La4PtNi2Pd (Pmm2)

La4PtNi2Pd was derived from La4PtPd3 (Pmm2) by replacing 66.7% of the Pd by Ni in an ordered pattern.

Method
The DFT code relaxed the cell in r2SCAN, with the DFT code's soft PAW datasets, plane waves to 500 eV, Gaussian smearing of 0.1 eV. A copy was also relaxed with the hybrid HISS and PBEsol.

Computing times, on virtual CPUs of a shared AMD EPYC server
Method | k-points | One run
r2SCAN | 9×8×3 | 1.9 min on 1 CPU
PBEsol | 9×8×3 | 89 s on 1 CPU
HISS | 7×7×3 | 1.8 min on 4 CPUs
One run is the wall time to compute the 8-atom cell from scratch, at fixed geometry with those k-points, plus any analysis of its bands, orbitals and charges, which differs between methods.

The properties listed below are for a state with no moment on Ni. HISS tends to make a metal's bands too wide and its moments too large, so a GGA is often nearer to measurement. HISS is a doubly range-separated hybrid on PBE, with exact exchange only at middle range. The density of states is a broadened average over interpolated bands, and can be 20% or more from the value at the Fermi level itself.

Structure
{"space_group": "Pmm2 (No. 25)", "abc_angstrom": [3.945, 4.468, 10.982], "angles": [90, 90, 90], "sites": [["Ni", "1a", 0, 0, 0.7168], ["Pd", "1b", 0, 0.5, 0.5551], ["Ni", "1c", 0.5, 0, 0.2203], ["La", "1a", 0, 0, 0.998], ["La", "1b", 0, 0.5, 0.2674], ["La", "1c", 0.5, 0, 0.4986], ["La", "1d", 0.5, 0.5, 0.7711], ["Pt", "1d", 0.5, 0.5, 0.0524]]}

Stability
At 0 K, PBEsol finds no imaginary vibration at the zone centre. Its r2SCAN energy of mixing from La4PtPd3 and La4PtNi3 in the Pmm2 structure is +10 meV/atom.

Properties
Property | r2SCAN | HISS | PBEsol
Formation energy (eV/atom) | −0.653 | n/a | −0.600
Volume per atom (Å³) | 24.20 | 24.60 | 23.19
Bulk modulus (GPa) | 69 | n/a | 74
Density of states within 0.4 eV of E_F (states/eV per atom) | 0.76 | 0.61 | 0.79
Shear modulus (GPa) | 16 | n/a | 19

It has no band gap in r2SCAN. It has none in HISS either.